Computed properties of MgLaPd2 (P4/mmm)

This crystal was modelled from BaLaPd2 (P4/mmm) by replacing Ba by Mg.

How was it computed?
r2SCAN: meta-GGA DFT (our DFT code), gave the structure
PBEsol: plane-wave DFT (our DFT code), relaxed for itself

Computing times, on virtual CPUs of a shared AMD EPYC server
Method | k-points | One run
r2SCAN (our DFT code) | 9×9×5 | 12 s on 1 CPU
PBEsol (our DFT code) | 9×9×5 | 12 s on 1 CPU
r2SCAN+SOC (our DFT code) | 9×9×5 | 45 s on 1 CPU
HSE06 (our DFT code) | 7×7×4 | 28 s on 2 CPUs
One run is the wall time to compute the 4-atom cell from scratch, at fixed geometry with those k-points, plus any analysis of its bands, orbitals and charges, which differs between methods.

The plasma energy is the unscreened one, from the bands' slopes on the Fermi surface, which was sampled on a fine grid of its own, and not on the k-mesh. It is not the plasmon's energy, which is shifted by transitions between bands. Among metals that have been measured, Drude fits to optical data mostly come within 10% of such values for simple and noble metals. They are up to about 40% lower for transition metals and their compounds, and lower still for strongly correlated ones. The mean over directions is a root mean square. The product ρλ of resistivity and mean free path follows from the Fermi surface alone, which was sampled on a fine grid of its own, and not on the k-mesh. It assumes one mean free path λ for all electrons, and gives neither ρ nor λ by itself. The smaller it is, the less resistivity a thin film's or wire's surfaces add. As a guide to real films it is rough: among metals that have been measured, fits to resistivity against thickness match it for some, and are larger for most, at times tenfold. The mean over directions is a harmonic one.

Where are the atoms?
Tetragonal, P4/mmm (No. 123), with a = 3.449 Å, c = 6.802 Å
Pd 2h (1/2, 1/2, 0.208)
Mg 1a (0, 0, 0)
La 1b (0, 0, 1/2)

What does the calculation predict?
Method | Formation energy (eV/atom) | Volume per atom (Å³) | Drude plasma energy (mean over directions), in eV | Resistivity times mean free path, ρλ (mean over directions), in 10⁻¹⁶ Ω m²
r2SCAN | −0.693 | 20.22 | 5.03 | 13.9
PBEsol | −0.656 | 19.62 | 5.04 | 12.6

It has no band gap in r2SCAN.

What is known of its stability?
At 0 K, PBEsol finds an imaginary vibration in a supercell of 128 atoms, which may only come from too few k-points, though PBEsol in the program Quantum ESPRESSO finds no imaginary vibration at the zone centre.